Gd3Rh2Ga2 (Pbcm)

The starting structure is that of Ho3Rh2Ge2 (Pbcm), with Ho replaced by Gd, and Ge replaced by Ga.

VASP relaxed the atoms and the lattice in PBE+U, with PBE PAW potentials (Ga_d, Rh_pv, Gd), a 520 eV cutoff, Gaussian smearing of 0.1 eV, U = 6 eV on Gd f and 5×3×2 k-points along the computed cell's own vectors. The spins are collinear and spin–orbit coupling is left out, so no moment has an orbital part. An atom's moment is the part within a sphere round it, so the atoms' moments needn't add up to the cell's. In a test, a search of spin orders like the one below ended with antiparallel spins for three in four known antiferromagnets, and with parallel ones for seven in eight ferromagnets.

Computing times, on virtual CPUs of a shared Intel Xeon server
Method | k-points | Work | Runs | Total CPU time
PBE+U (VASP) | 5×3×2 | 1 cell of 28 atoms, relaxed | 5 | 88 h
A total includes any relaxation, mostly from another method's geometry, and further runs for band edges, spin states, other properties or references, whose cells and meshes can differ.

The PBE+U formation energy is against the pure elements, each relaxed by the same method, and has no fitted corrections. In a test on known compounds, such values lay typically 0.05 eV per atom from measured enthalpies, and over 0.18 in one case of ten. It doesn't show whether the crystal is stable against other compounds.

The crystal is orthorhombic (Pbcm). Its 28-atom cell in JSON:
{"lattice_angstrom": [[5.6337, 0.0, 0.0], [0.0, 7.8883, 0.0], [0.0, 0.0, 13.7473]], "species": ["Ga", "Ga", "Ga", "Ga", "Ga", "Ga", "Ga", "Ga", "Rh", "Rh", "Rh", "Rh", "Rh", "Rh", "Rh", "Rh", "Gd", "Gd", "Gd", "Gd", "Gd", "Gd", "Gd", "Gd", "Gd", "Gd", "Gd", "Gd"], "fractional": [[0.1278, 0.1093, 0.25], [0.8722, 0.8907, 0.75], [0.8722, 0.6093, 0.25], [0.1278, 0.3907, 0.75], [0.6399, 0.25, 0.0], [0.3601, 0.75, 0.0], [0.3601, 0.75, 0.5], [0.6399, 0.25, 0.5], [0.359, 0.036, 0.0927], [0.641, 0.964, 0.9073], [0.641, 0.964, 0.5927], [0.641, 0.536, 0.4073], [0.359, 0.036, 0.4073], [0.359, 0.464, 0.5927], [0.359, 0.464, 0.9073], [0.641, 0.536, 0.0927], [0.6272, 0.2618, 0.25], [0.3728, 0.7382, 0.75], [0.3728, 0.7618, 0.25], [0.6272, 0.2382, 0.75], [0.15, 0.4004, 0.0976], [0.85, 0.5996, 0.9024], [0.85, 0.5996, 0.5976], [0.85, 0.9004, 0.4024], [0.15, 0.4004, 0.4024], [0.15, 0.0996, 0.5976], [0.15, 0.0996, 0.9024], [0.85, 0.9004, 0.0976]]}

Spin moments in μB, in the same order of atoms:
PBE+U: −0.01 −0.01 −0.01 −0.01 −0.02 −0.02 −0.02 −0.02 −0.11 −0.11 −0.11 −0.11 −0.11 −0.11 −0.11 −0.11 6.94 6.94 6.94 6.94 6.95 6.95 6.95 6.95 6.95 6.95 6.95 6.95

Property | Method and value
Net spin moment of the 28-atom cell | PBE+U gives 86.89 μB
Formation energy | PBE+U gives −0.758 eV/atom
Volume | PBE+U gives 21.82 Å³ per atom

In PBE+U the state given has parallel spins, and no gap or one of under 0.1 eV. Its spins started with sizes of 7 μB on Gd. The crystal was first relaxed from a start with parallel spins, and two other patterns of signs were then tried at that geometry. The first state is the one given. The nearest other had antiparallel spins that don't cancel, with a net moment of 72.33 μB for this cell, and lay within 1 meV per atom of Gd of it, above or below. So small a difference leaves the true order open. The relaxation kept the symmetry of the atoms and their starting spins. Any distortions of under 0.02 Å were then averaged out.